Relaxed structures: PtSCl2

Biaxial strain was applied to PtSCl2 in the (100) plane. Positive strain is tensile. Indices refer to the conventional cell of the ordered crystal (P-1). The atoms and the rest of the lattice relaxed, so that the only stress is the imposed one.

PtSCl2 (P-1), relaxed in r2SCAN+rVV10 (VASP):
{"group": "P-1", "cell": {"a": 4.012, "b": 6.514, "c": 7.492, "alpha": 71.98, "beta": 82.37, "gamma": 77.79}, "sites": [["Cl", "2i", 0.0923, 0.461, 0.2111], ["Cl", "2i", 0.3459, 0.8063, 0.4193], ["Pt", "2i", 0.2443, 0.2401, 0.0018], ["S", "2i", 0.3825, 0.0197, 0.814]]}

PtSCl2 (P-1), relaxed in rev-vdW-DF2 (VASP):
{"group": "P-1", "cell": {"a": 3.952, "b": 6.556, "c": 7.479, "alpha": 72.03, "beta": 82.33, "gamma": 78.36}, "sites": [["Cl", "2i", 0.1002, 0.4629, 0.2099], ["Cl", "2i", 0.3417, 0.8026, 0.423], ["Pt", "2i", 0.2405, 0.239, 0.0024], ["S", "2i", 0.3755, 0.0176, 0.814]]}

PtSCl2 (P-1), relaxed in vdW-DF-C09 (SIESTA) (doubtful: it relaxed to a cell whose proportions differ from the given one's by over 8%):
{"group": "P-1", "cell": {"a": 3.687, "b": 6.49, "c": 7.421, "alpha": 73.14, "beta": 83.17, "gamma": 81.01}, "sites": [["Cl", "2i", 0.1243, 0.4674, 0.2083], ["Cl", "2i", 0.333, 0.7986, 0.4267], ["Pt", "2i", 0.2302, 0.2367, 0.0025], ["S", "2i", 0.3536, 0.008, 0.8127]]}

PtSCl2 (P-1), -2.4% biaxial strain in the (100) plane, relaxed in r2SCAN+rVV10 (VASP):
{"group": "P-1", "cell": {"a": 4.133, "b": 6.355, "c": 7.311, "alpha": 72.01, "beta": 83.11, "gamma": 79.02}, "sites": [["Cl", "2i", 0.0916, 0.4641, 0.2151], ["Cl", "2i", 0.3436, 0.8056, 0.4256], ["Pt", "2i", 0.2485, 0.2414, 0.0008], ["S", "2i", 0.3864, 0.0168, 0.81]]}

PtSCl2 (P-1), -2.4% biaxial strain in the (100) plane, relaxed in rev-vdW-DF2 (VASP):
{"group": "P-1", "cell": {"a": 4.068, "b": 6.397, "c": 7.299, "alpha": 72.05, "beta": 83.07, "gamma": 79.61}, "sites": [["Cl", "2i", 0.0995, 0.4663, 0.2138], ["Cl", "2i", 0.3394, 0.8021, 0.4294], ["Pt", "2i", 0.2451, 0.2403, 0.0015], ["S", "2i", 0.3793, 0.0148, 0.81]]}

PtSCl2 (P-1), -2.4% biaxial strain in the (100) plane, relaxed in vdW-DF-C09 (SIESTA) (doubtful: it relaxed to a cell whose proportions differ from the given one's by over 8%):
{"group": "P-1", "cell": {"a": 3.755, "b": 6.337, "c": 7.243, "alpha": 73.12, "beta": 84.1, "gamma": 82.64}, "sites": [["Cl", "2i", 0.1258, 0.4706, 0.2119], ["Cl", "2i", 0.3291, 0.7986, 0.4333], ["Pt", "2i", 0.2349, 0.2377, 0.0015], ["S", "2i", 0.3538, 0.0048, 0.8089]]}

PtSCl2 (P-1), -1.2% biaxial strain in the (100) plane, relaxed in r2SCAN+rVV10 (VASP):
{"group": "P-1", "cell": {"a": 4.068, "b": 6.436, "c": 7.401, "alpha": 72.0, "beta": 82.75, "gamma": 78.44}, "sites": [["Cl", "2i", 0.0923, 0.4625, 0.2131], ["Cl", "2i", 0.3446, 0.806, 0.4225], ["Pt", "2i", 0.2463, 0.2407, 0.0013], ["S", "2i", 0.3843, 0.0182, 0.812]]}

PtSCl2 (P-1), -1.2% biaxial strain in the (100) plane, relaxed in rev-vdW-DF2 (VASP):
{"group": "P-1", "cell": {"a": 4.003, "b": 6.478, "c": 7.39, "alpha": 72.04, "beta": 82.7, "gamma": 79.03}, "sites": [["Cl", "2i", 0.1003, 0.4646, 0.2118], ["Cl", "2i", 0.3404, 0.8023, 0.4263], ["Pt", "2i", 0.2427, 0.2396, 0.002], ["S", "2i", 0.3771, 0.0161, 0.812]]}

PtSCl2 (P-1), -1.2% biaxial strain in the (100) plane, relaxed in vdW-DF-C09 (SIESTA) (doubtful: it relaxed to a cell whose proportions differ from the given one's by over 8%):
{"group": "P-1", "cell": {"a": 3.718, "b": 6.416, "c": 7.332, "alpha": 73.12, "beta": 83.57, "gamma": 81.83}, "sites": [["Cl", "2i", 0.1257, 0.4692, 0.21], ["Cl", "2i", 0.3309, 0.7986, 0.4302], ["Pt", "2i", 0.2325, 0.2372, 0.002], ["S", "2i", 0.3534, 0.0062, 0.8109]]}

PtSCl2 (P-1), +1.2% biaxial strain in the (100) plane, relaxed in r2SCAN+rVV10 (VASP):
{"group": "P-1", "cell": {"a": 3.966, "b": 6.588, "c": 7.58, "alpha": 72.01, "beta": 82.03, "gamma": 77.12}, "sites": [["Cl", "2i", 0.0915, 0.4595, 0.2093], ["Cl", "2i", 0.3473, 0.8071, 0.416], ["Pt", "2i", 0.2424, 0.2397, 0.0022], ["S", "2i", 0.3811, 0.021, 0.816]]}

PtSCl2 (P-1), +1.2% biaxial strain in the (100) plane, relaxed in rev-vdW-DF2 (VASP):
{"group": "P-1", "cell": {"a": 3.911, "b": 6.631, "c": 7.569, "alpha": 72.05, "beta": 82.01, "gamma": 77.65}, "sites": [["Cl", "2i", 0.0996, 0.4613, 0.208], ["Cl", "2i", 0.3433, 0.8033, 0.4195], ["Pt", "2i", 0.2386, 0.2387, 0.0028], ["S", "2i", 0.3743, 0.019, 0.816]]}

PtSCl2 (P-1), +1.2% biaxial strain in the (100) plane, relaxed in vdW-DF-C09 (SIESTA):
{"group": "P-1", "cell": {"a": 3.664, "b": 6.564, "c": 7.509, "alpha": 73.15, "beta": 82.73, "gamma": 80.16}, "sites": [["Cl", "2i", 0.1225, 0.466, 0.2065], ["Cl", "2i", 0.3348, 0.799, 0.4231], ["Pt", "2i", 0.2283, 0.2364, 0.003], ["S", "2i", 0.3542, 0.0097, 0.8145]]}

PtSCl2 (P-1), +2.4% biaxial strain in the (100) plane, relaxed in r2SCAN+rVV10 (VASP):
{"group": "P-1", "cell": {"a": 3.929, "b": 6.666, "c": 7.67, "alpha": 72.01, "beta": 81.65, "gamma": 76.35}, "sites": [["Cl", "2i", 0.0912, 0.4584, 0.2073], ["Cl", "2i", 0.3489, 0.8081, 0.4126], ["Pt", "2i", 0.2407, 0.2394, 0.0026], ["S", "2i", 0.3798, 0.0224, 0.818]]}

PtSCl2 (P-1), +2.4% biaxial strain in the (100) plane, relaxed in rev-vdW-DF2 (VASP):
{"group": "P-1", "cell": {"a": 3.878, "b": 6.709, "c": 7.658, "alpha": 72.05, "beta": 81.65, "gamma": 76.86}, "sites": [["Cl", "2i", 0.0987, 0.4599, 0.2062], ["Cl", "2i", 0.3451, 0.8043, 0.416], ["Pt", "2i", 0.2369, 0.2385, 0.0032], ["S", "2i", 0.3733, 0.0205, 0.818]]}

PtSCl2 (P-1), +2.4% biaxial strain in the (100) plane, relaxed in vdW-DF-C09 (SIESTA):
{"group": "P-1", "cell": {"a": 3.644, "b": 6.639, "c": 7.598, "alpha": 73.16, "beta": 82.33, "gamma": 79.22}, "sites": [["Cl", "2i", 0.1205, 0.4644, 0.2048], ["Cl", "2i", 0.3374, 0.7998, 0.4194], ["Pt", "2i", 0.2264, 0.2363, 0.0034], ["S", "2i", 0.3546, 0.0115, 0.8165]]}

PtSCl2 (P-1), +2.4% biaxial strain in the (100) plane, other dimensions held, relaxed in r2SCAN+rVV10 (VASP):
{"group": "P-1", "cell": {"a": 4.017, "b": 6.67, "c": 7.671, "alpha": 72.0, "beta": 82.22, "gamma": 77.53}, "sites": [["Cl", "2i", 0.0853, 0.4593, 0.2051], ["Cl", "2i", 0.3448, 0.8108, 0.4102], ["Pt", "2i", 0.2454, 0.2394, 0.0017], ["S", "2i", 0.3854, 0.0212, 0.8195]]}

PtSCl2 (P-1), +2.4% biaxial strain in the (100) plane, other dimensions held, relaxed in rev-vdW-DF2 (VASP):
{"group": "P-1", "cell": {"a": 3.956, "b": 6.714, "c": 7.659, "alpha": 72.04, "beta": 82.16, "gamma": 78.08}, "sites": [["Cl", "2i", 0.0929, 0.461, 0.204], ["Cl", "2i", 0.3409, 0.8073, 0.4137], ["Pt", "2i", 0.2417, 0.2385, 0.0023], ["S", "2i", 0.3787, 0.0193, 0.8195]]}

PtSCl2 (P-1), +2.4% biaxial strain in the (100) plane, other dimensions held, relaxed in vdW-DF-C09 (SIESTA) (doubtful: it relaxed to a cell whose proportions differ from the given one's by over 8%):
{"group": "P-1", "cell": {"a": 3.689, "b": 6.647, "c": 7.599, "alpha": 73.13, "beta": 82.97, "gamma": 80.72}, "sites": [["Cl", "2i", 0.1158, 0.4653, 0.2028], ["Cl", "2i", 0.3327, 0.8025, 0.4174], ["Pt", "2i", 0.2313, 0.2362, 0.0025], ["S", "2i", 0.3583, 0.0103, 0.8181]]}
